Tetragonal SrCaCd2O4 from first principles

SrCaCd2O4 was modelled from SrCuO2 (P4/mmm) by replacing 50% of the Sr by Ca in an ordered pattern, then replacing Cu by Cd.

Structure relaxed by r2SCAN in the program VASP. Relaxed separately: PBEsol (VASP) and the machine-learned potential PET-OMat-S.

Computing times, on virtual CPUs of a shared Intel Xeon server
Method | k-points | One run
r2SCAN (VASP) | 9×9×9 | not given
r2SCAN (GPAW) | 9×9×9 | 6.1 min on 8 CPUs
PBEsol (VASP) | 9×9×9 | not given
TASK (VASP) | 9×9×9 | not given
r2SCAN+D3(BJ) (VASP) | 9×9×9 | not given
HSE12 (VASP) | 5×5×5 | not given
HSE06 (VASP) | 5×5×5 | not given
PET-OMat-S | n/a | under 1 s on 1 CPU
One run is the wall time to compute the 8-atom cell from scratch, at fixed geometry with those k-points, plus any analysis of its bands, orbitals and charges, which differs between methods.

A machine-learned potential finds that this structure, once disturbed, distorts and gains at least 152 meV per atom. The density of states is a broadened average over interpolated bands, and can be 20% or more from the value at the Fermi level itself.

The crystal is tetragonal (I4/mmm). Its primitive cell in extended XYZ format, in Å:
8
Lattice="4.3176 0 3.2614 0 4.3176 3.2614 -4.3176 0 3.2614" pbc="T T T"
O 0 2.159 1.631
O 0 2.159 4.892
O 2.159 0 1.631
O -2.159 0 1.631
Cd -2.159 2.159 4.892
Cd 2.159 2.159 4.892
Ca 0 0 0
Sr 0 0 3.261

Property | Method and value
Formation energy (eV/atom) | r2SCAN gives −1.931, PBEsol gives −1.771
Volume per atom (Å³) | r2SCAN gives 15.20, PBEsol gives 14.97, PET-OMat-S gives 15.64
Bulk modulus (GPa) | PET-OMat-S gives 87
Density of states at E_F (states/eV per atom) | r2SCAN gives 0.07, PBEsol gives 0.10

It has no band gap in r2SCAN, and the states at the Fermi level are mainly O p and Cd d.

At 0 K, PET-OMat-S finds it unstable, with imaginary vibration at the zone centre (down to 224i cm⁻¹).